Er2YMn2Ge2 (Pbcm)

The starting structure is that of Y3Rh2Si2 (Pbcm), with the Y on one of its sites replaced by Er, Rh replaced by Mn, and Si replaced by Ge.

VASP relaxed the atoms and the lattice in PBE, with PBE PAW potentials (Mn_pv, Ge_d, Y_sv, Er_3), a 520 eV cutoff, Gaussian smearing of 0.1 eV and 5×4×2 k-points along the computed cell's own vectors. The spins are collinear and spin–orbit coupling is left out, so no moment has an orbital part. An atom's moment is the part within a sphere round it, so the atoms' moments needn't add up to the cell's. In a test, such moments on V to Ni lay typically 0.2 to 0.4 μB from measured ordered moments. In a test, a search of spin orders like the one below ended with antiparallel spins for three in four known antiferromagnets, and with parallel ones for seven in eight ferromagnets.

Computing times, on virtual CPUs of a shared server
Method | k-points | Work | Runs | Total CPU time
PBE (VASP) | 5×4×2 | 1 cell of 28 atoms, relaxed | 8 | 27 h
A total includes any relaxation, mostly from another method's geometry, and further runs for band edges, spin states, other properties or references, whose cells and meshes can differ.

The 4f electrons of Er are frozen in the core, as in Er³⁺, so no computed moment includes theirs. By Hund's rules the free ion has 9 μB, from spin and orbit together, and a crystal's field can lower that. The PBE formation energy is against the pure elements, each relaxed by the same method, and has no fitted corrections. In a test on known compounds, such values lay typically 0.05 eV per atom from measured enthalpies, and over 0.18 in one case of ten. It doesn't show whether the crystal is stable against other compounds.

The crystal is orthorhombic (Pbcm). Its 28-atom cell in fractional coordinates:
a, b, c = 5.898, 7.565, 13.003 Å; α, β, γ = 90°, 90°, 90°
Mn 0.6151 0.4532 0.0815
Mn 0.6151 0.0468 0.9185
Mn 0.3849 0.9532 0.4185
Mn 0.3849 0.5468 0.5815
Mn 0.3849 0.5468 0.9185
Mn 0.3849 0.9532 0.0815
Mn 0.6151 0.0468 0.5815
Mn 0.6151 0.4532 0.4185
Ge 0.8458 0.391 0.25
Ge 0.8458 0.109 0.75
Ge 0.1542 0.891 0.25
Ge 0.1542 0.609 0.75
Ge 0.309 0.25 0
Ge 0.691 0.75 0.5
Ge 0.691 0.75 0
Ge 0.309 0.25 0.5
Y 0.3823 0.2392 0.25
Y 0.3823 0.2608 0.75
Y 0.6177 0.7392 0.25
Y 0.6177 0.7608 0.75
Er 0.1201 0.5971 0.1058
Er 0.1201 0.9029 0.8942
Er 0.8799 0.0971 0.3942
Er 0.8799 0.4029 0.6058
Er 0.8799 0.4029 0.8942
Er 0.8799 0.0971 0.1058
Er 0.1201 0.9029 0.6058
Er 0.1201 0.5971 0.3942

Spin moments in μB, without the 4f electrons of Er, in the same order of atoms:
PBE: 2.94 −2.94 −2.94 2.94 −2.94 2.94 2.94 −2.94 0.00 0.00 0.00 0.00 0.00 0.00 0.00 0.00 0.00 0.00 0.00 0.00 −0.08 0.08 0.08 −0.08 0.08 −0.08 −0.08 0.08

Net spin moment of the 28-atom cell, without the 4f electrons of Er: PBE gives 0.00 μB
Formation energy: PBE gives −0.442 eV/atom
Volume: PBE gives 20.72 Å³ per atom

In PBE the state given has antiparallel spins that cancel, and no gap or one of under 0.1 eV. Its spins started with sizes of 4 μB on Mn. The crystal was first relaxed from a start with parallel spins, and two other patterns of signs were then tried at that geometry. The lower lay 16 meV per atom of Mn below the first state, so it was relaxed in its turn and is the one given. The first had parallel spins, with a net moment of 18.00 μB for this cell. An order that wasn't tried may lie lower. The relaxation kept the symmetry of the atoms and their starting spins. Any distortions of under 0.02 Å were then averaged out.